Relaxed structures: KScHf2O6

In KScHf2O6 at 10 GPa, every Hf atom was replaced by Ti, Sn or Pb. Each began in the structure of KScHf2O6, and the atoms and the lattice relaxed at 10 GPa within its symmetry.

KScTi2O6 (Amm2), at 10 GPa, relaxed in r2SCAN (VASP):
{"group": "Amm2", "cell": {"a": 7.566, "b": 5.337, "c": 5.496}, "sites": [["K", "2b", 0.5, 0, 0.0048], ["O", "2a", 0, 0, 0.5369], ["O", "2b", 0.5, 0, 0.5103], ["O", "8f", 0.2197, 0.238, 0.7782], ["Sc", "2a", 0, 0, 0.906], ["Ti", "4c", 0.2522, 0, 0.4935]]}

KScTi2O6 (Amm2), at 10 GPa, relaxed in PBE (VASP):
{"group": "Amm2", "cell": {"a": 7.606, "b": 5.369, "c": 5.553}, "sites": [["K", "2b", 0.5, 0, 0.0036], ["O", "2a", 0, 0, 0.5379], ["O", "2b", 0.5, 0, 0.5104], ["O", "8f", 0.2198, 0.2374, 0.7806], ["Sc", "2a", 0, 0, 0.9008], ["Ti", "4c", 0.2522, 0, 0.4913]]}

KScSn2O6 (Amm2), at 10 GPa, relaxed in r2SCAN (VASP):
{"group": "Amm2", "cell": {"a": 7.92, "b": 5.531, "c": 5.702}, "sites": [["K", "2b", 0.5, 0, 0.0031], ["O", "2a", 0, 0, 0.5399], ["O", "2b", 0.5, 0, 0.5022], ["O", "8f", 0.2122, 0.2327, 0.7774], ["Sc", "2a", 0, 0, 0.8967], ["Sn", "4c", 0.2521, 0, 0.5031]]}

KScSn2O6 (Amm2), at 10 GPa, relaxed in PBE (VASP):
{"group": "Amm2", "cell": {"a": 7.997, "b": 5.581, "c": 5.757}, "sites": [["K", "2b", 0.5, 0, 0.0009], ["O", "2a", 0, 0, 0.5415], ["O", "2b", 0.5, 0, 0.4997], ["O", "8f", 0.2107, 0.2312, 0.7792], ["Sc", "2a", 0, 0, 0.8939], ["Sn", "4c", 0.252, 0, 0.5025]]}

KScPb2O6 (Amm2), at 10 GPa, relaxed in r2SCAN (VASP):
{"group": "Amm2", "cell": {"a": 8.267, "b": 5.759, "c": 5.895}, "sites": [["K", "2b", 0.5, 0, 0.989], ["O", "2a", 0, 0, 0.5478], ["O", "2b", 0.5, 0, 0.4676], ["O", "8f", 0.2039, 0.2215, 0.7907], ["Pb", "4c", 0.2521, 0, 0.5018], ["Sc", "2a", 0, 0, 0.8871]]}

KScPb2O6 (Amm2), at 10 GPa, relaxed in PBE (VASP):
{"group": "Amm2", "cell": {"a": 8.332, "b": 5.816, "c": 5.955}, "sites": [["K", "2b", 0.5, 0, 0.9864], ["O", "2a", 0, 0, 0.5513], ["O", "2b", 0.5, 0, 0.4498], ["O", "8f", 0.2025, 0.2199, 0.7942], ["Pb", "4c", 0.2526, 0, 0.5032], ["Sc", "2a", 0, 0, 0.887]]}
